Relaxed structures: PdZrF6

Hydrostatic pressure was applied to PdZrF6. The atoms and the lattice relaxed at each pressure.

PdZrF6 (R-3), relaxed in r2SCAN (VASP):
{"group": "R-3", "cell": {"a": 5.307, "c": 14.796}, "sites": [["F", "18f", 0.0108, 0.3735, 0.2464], ["Pd", "3a", 0, 0, 0], ["Zr", "3b", 0, 0, 0.5]]}

PdZrF6 (R-3), relaxed in PBEsol (VASP) (doubtful: it relaxed to a cell whose proportions differ from the given one's by over 8%):
{"group": "R-3", "cell": {"a": 5.637, "c": 14.417}, "sites": [["F", "18f", 0.0108, 0.5873, 0.2473], ["Pd", "3a", 0, 0, 0], ["Zr", "3b", 0, 0, 0.5]]}

PdZrF6 (R-3), at 1.5 GPa, relaxed in r2SCAN (VASP):
{"group": "R-3", "cell": {"a": 5.094, "c": 14.908}, "sites": [["F", "18f", 0.0056, 0.3231, 0.5796], ["Pd", "3a", 0, 0, 0], ["Zr", "3b", 0, 0, 0.5]]}

PdZrF6 (R-3), at 1.5 GPa, relaxed in PBEsol (VASP):
{"group": "R-3", "cell": {"a": 5.165, "c": 14.722}, "sites": [["F", "18f", 0.0099, 0.3593, 0.2467], ["Pd", "3a", 0, 0, 0], ["Zr", "3b", 0, 0, 0.5]]}

PdZrF6 (R-3), at 3 GPa, relaxed in r2SCAN (VASP):
{"group": "R-3", "cell": {"a": 5.007, "c": 14.867}, "sites": [["F", "18f", 0.0043, 0.677, 0.4202], ["Pd", "3a", 0, 0, 0], ["Zr", "3b", 0, 0, 0.5]]}

PdZrF6 (R-3), at 3 GPa, relaxed in PBEsol (VASP):
{"group": "R-3", "cell": {"a": 5.034, "c": 14.736}, "sites": [["F", "18f", 0.0011, 0.3237, 0.5801], ["Pd", "3a", 0, 0, 0], ["Zr", "3b", 0, 0, 0.5]]}

PdZrF6 (R-3), at 4.5 GPa, relaxed in r2SCAN (VASP):
{"group": "R-3", "cell": {"a": 4.952, "c": 14.792}, "sites": [["F", "18f", 0.0006, 0.3444, 0.9133], ["Pd", "3a", 0, 0, 0], ["Zr", "3b", 0, 0, 0.5]]}

PdZrF6 (R-3), at 4.5 GPa, relaxed in PBEsol (VASP):
{"group": "R-3", "cell": {"a": 4.963, "c": 14.68}, "sites": [["F", "18f", 0.0024, 0.3431, 0.0864], ["Pd", "3a", 0, 0, 0], ["Zr", "3b", 0, 0, 0.5]]}

PdZrF6 (R-3), at 6 GPa, relaxed in r2SCAN (VASP) (doubtful: two programs disagree under PBEsol):
{"group": "R-3", "cell": {"a": 4.913, "c": 14.694}, "sites": [["F", "18f", 0.0054, 0.6558, 0.9136], ["Pd", "3a", 0, 0, 0], ["Zr", "3b", 0, 0, 0.5]]}

PdZrF6 (R-3), at 6 GPa, relaxed in PBEsol (VASP) (doubtful: two programs disagree under PBEsol):
{"group": "R-3", "cell": {"a": 4.918, "c": 14.587}, "sites": [["F", "18f", 0.0033, 0.6565, 0.9139], ["Pd", "3a", 0, 0, 0], ["Zr", "3b", 0, 0, 0.5]]}
